Computed properties of Sc2Ga2AlN5 (C2/m)

This crystal was derived from Sc2In2AlN5 (C2/m; itself made from ScN by substitution) by replacing In by Ga.

VASP relaxed the cell in r2SCAN, with PBE PAW potentials (N, Al, Sc_sv, Ga_d), a 520 eV cutoff, Gaussian smearing of 0.02 eV. That geometry also served for mBJ (VASP). A copy was also relaxed with PBEsol (VASP) and the machine-learned potential MACE-MPA-0+D3(BJ).

Computing times, on virtual CPUs of a shared Intel Xeon server
Method | k-points | One run
r2SCAN (VASP) | 8×8×8 | 3.3 min on 6 CPUs
PBEsol (VASP) | 8×8×8 | 4.3 min on 2 CPUs
mBJ (VASP) | 8×8×8 | 6.7 min on 4 CPUs
MACE-MPA-0+D3(BJ) | n/a | under 1 s on 1 CPU
One run is the wall time to compute the 10-atom cell from scratch, at fixed geometry with those k-points, plus any analysis of its bands, orbitals and charges, which differs between methods.

The crystal is monoclinic, C2/m (No. 12), with a = 10.124 Å, b = 3.083 Å, c = 7.488 Å, β = 120.3°. Its sites are N 4i (0.1948, 0, 0.784), 4i (0.3979, 0, 0.587), 2a (0, 0, 0); Al 2c (0, 0, 1/2); Sc 4i (0.4047, 0, 0.108); Ga 4i (0.2071, 0, 0.306). Sc has 6 N at 2.15 to 2.28 Å; Al has 6 N at 2.04 to 2.13 Å; Ga has 6 N at 2.01 to 2.24 Å.

Property | r2SCAN | mBJ | PBEsol | MACE-MPA-0+D3(BJ)
Band gap (eV) | 1.66 | 2.19 | 1.18 | n/a
Formation energy (eV/atom) | −1.200 | n/a | −1.129 | −1.141
Volume per atom (Å³) | 10.09 | n/a | 10.00 | 10.04
Bulk modulus (GPa) | n/a | n/a | n/a | 216
Harmonic-mean electron mass (m_e) | 0.508 | 0.612 | 0.467 | n/a
Harmonic-mean hole mass (m_e) | 0.59 | 0.70 | 0.56 | n/a

In r2SCAN the gap is indirect; the valence edge is mainly N p; the conduction edge is mainly Sc d.

At 0 K, MACE-MPA-0+D3(BJ) finds no imaginary vibration in a supercell of 40 atoms.